Trigonal ZnSnF6 from first principles

ZnSnF6 was built from MgSnF6 (P312) by replacing Mg by Zn.

We optimised the atoms and lattice with plane-wave r2SCAN in our DFT code, keeping the symmetry. We then ran G0W0@PBEsol (VASP) on the result. For comparison we relaxed it with PBEsol (our DFT code).

Computing times, on virtual CPUs of a shared AMD EPYC server
Method | k-points | One run
r2SCAN (our DFT code) | 6×6×5 | 35 s on 1 CPU
PBEsol (our DFT code) | 6×6×5 | 21 s on 1 CPU
r2SCAN+D3(BJ) (our DFT code) | 6×6×5 | 19 s on 1 CPU
DD-RSH-CAM (VASP) | 3×3×3 | not given
HSE06 (VASP) | 3×3×3 | not given
G0W0@PBEsol (VASP) | 3×3×3 | not given
QSGW (VASP) | 2×2×2 | not given
RPA@r2SCAN (VASP) | n/a | not given
G0W0+BSE (VASP) | 5×5×4 | not given
One run is the wall time to compute the 8-atom cell from scratch, at fixed geometry with those k-points, plus any analysis of its bands, orbitals and charges, which differs between methods. One run of DD-RSH-CAM (VASP) leaves out the run for its permittivity. Semilocal runs correct the energies, forces and stresses of HSE06 (VASP) for a coarse k-mesh, and a single run's time leaves them out. The time of a method with +BSE in its name includes its semilocal bands and screening, but not the run whose gap it borrows. The RPA's time for a cell covers about twenty starts of its program, on the primitive cell and several k-meshes, which count as one run.

The G0W0@PBEsol gap is rough, as its basis and k-mesh aren't fully converged.

The crystal is trigonal, P312 (No. 149), with a = 4.969 Å, c = 4.742 Å. Its sites are F 6l (0.0199, 0.3373, 0.254); Zn 1a (0, 0, 0); Sn 1d (1/3, 2/3, 1/2). Zn has 6 F at 2.03 Å; Sn has 6 F at 1.98 Å.

Property | r2SCAN | G0W0@PBEsol | PBEsol
Band gap (eV) | 4.61 | 7.52 | 3.71
Formation energy (eV/atom) | −2.677 | n/a | −2.413
Volume per atom (Å³) | 12.67 | n/a | 12.85
Mean static permittivity | 6.1 | n/a | 6.5
Bulk modulus (GPa) | n/a | n/a | 49
Harmonic-mean electron mass (m_e) | 0.502 | n/a | 0.489

In r2SCAN the gap is indirect; the valence edge is mainly F p and Zn d; the conduction edge is mainly Sn s and Zn s. QSGW tends to overestimate gaps. The self-consistent QSGW in the program VASP gives a band gap of 10.01 eV. The hybrid DD-RSH-CAM in the program VASP disagrees on the band gap, giving 10.54 eV. Excitons were added by the Bethe-Salpeter equation (G0W0+BSE, in VASP), on PBEsol bands moved rigidly to the gap of G0W0@PBEsol. In tests, such excitons' binding energies lay up to 35% above those of published calculations. The ions are held still. In a polar crystal their screening weakens the real binding, at times severalfold if it is well under 1 eV. The equation's k-mesh and limited bands can put its refractive index 5% off, or 10% near the absorption edge. Too narrow a borrowed gap puts the excitons too low by as much, and an index too high. In G0W0+BSE, the lowest direct exciton's binding energy is 1.24 eV and the mean refractive index at 589 nm is 1.53. The binding energy counts from the smallest direct gap, and that exciton is dark or weak.

A sample of this composition has been made, with a cell that fits R-3 (Hoppe et al., 1972).

At 0 K, r2SCAN finds no imaginary vibration at the zone centre. The RPA's numerical error is about 5 meV per atom in a crystal with a clear gap and 15 in one without, or at times three times that, so it doesn't resolve smaller differences. In RPA@r2SCAN (VASP), at the r2SCAN geometry, this crystal's formation energy from the elements is −2.605 eV/atom.